Relaxed structures: FeCoF4

A uniaxial stress strained FeCoF4 along [010]. Positive strain is tensile. Indices refer to the conventional cell of the ordered crystal (Cmmm). On the tetragonal axes of the simpler crystal in which Fe and Co aren't told apart, [010] is of the type <110>. The atoms and the rest of the lattice relaxed, so that the only stress is the imposed one.

FeCoF4 (Cmmm), -0.8% uniaxial strain along [010], spin-polarized, relaxed in PBE (GPAW):
{"group": "Cmmm", "cell": {"a": 6.685, "b": 6.735, "c": 3.26}, "sites": [["Co", "2c", 0, 0.5, 0.5], ["F", "4g", 0.1994, 0.5, 0], ["F", "4j", 0, 0.1988, 0.5], ["Fe", "2a", 0, 0, 0]]}

FeCoF4 (Cmmm), -1.6% uniaxial strain along [010], spin-polarized, relaxed in PBE (GPAW) (doubtful):
{"group": "Cmmm", "cell": {"a": 6.68, "b": 6.681, "c": 3.277}, "sites": [["Co", "2c", 0, 0.5, 0.5], ["F", "4g", 0.1991, 0.5, 0], ["F", "4j", 0, 0.1983, 0.5], ["Fe", "2a", 0, 0, 0]]}

FeCoF4 (Cmmm), -2.4% uniaxial strain along [010], spin-polarized, relaxed in PBE (GPAW) (doubtful):
{"group": "Cmmm", "cell": {"a": 6.627, "b": 6.674, "c": 3.294}, "sites": [["Co", "2c", 0, 0.5, 0.5], ["F", "4h", 0.1976, 0, 0.5], ["F", "4i", 0, 0.3012, 0], ["Fe", "2a", 0, 0, 0]]}

FeCoF4 (Cmmm), -2.4% uniaxial strain along [010], other dimensions held, spin-polarized, relaxed in PBE (GPAW):
{"group": "Cmmm", "cell": {"a": 6.627, "b": 6.69, "c": 3.242}, "sites": [["Co", "2c", 0, 0.5, 0.5], ["F", "4h", 0.1985, 0, 0.5], ["F", "4i", 0, 0.3002, 0], ["Fe", "2a", 0, 0, 0]]}
